Trigonal Hf2TiC3 from first principles

The starting structure is that of HfC (Fm-3m), with 1/3 of the Hf replaced by Ti in one ordered arrangement.

Structure relaxed by PBEsol in the program VASP. Relaxed separately: the machine-learned potential PET-OMat-S.

Computing times, on virtual CPUs of a shared server
Method | k-points | One run
PBEsol (VASP) | 13×13×5 | 4 min on 1 CPU
PET-OMat-S | n/a | under 1 s on 1 CPU
One run is the wall time to compute the 6-atom cell from scratch, at fixed geometry with those k-points, plus any analysis of its bands, orbitals and charges, which differs between methods.

The density of states is a broadened average over interpolated bands, and can be 20% or more from the value at the Fermi level itself. The formation energy's elemental references include diamond-cubic C.

The crystal is trigonal (P-3m1). Its primitive cell in extended XYZ format, in Å:
6
Lattice="3.1938 0 0 -1.5969 2.7659 0 0 0 7.7873" pbc="T T T"
C 0 1.844 6.575
C 0 0 3.894
C 1.597 0.922 1.213
Ti 0 0 0
Hf 1.597 0.922 5.237
Hf 0 1.844 2.55

Property | PBEsol | PET-OMat-S
Formation energy (eV/atom) | −0.958 | −0.924
Volume per atom (Å³) | 11.46 | 11.78
Bulk modulus (GPa) | n/a | 232
Density of states at E_F (states/eV per atom) | 0.15 | n/a
Shear modulus (GPa) | n/a | 164
Highest phonon at Γ (cm⁻¹) | n/a | 664

It has no band gap in PBEsol, and the states at the Fermi level are mainly C p and Hf d.

At 0 K, PBEsol in the program GPAW finds no imaginary vibration at the zone centre.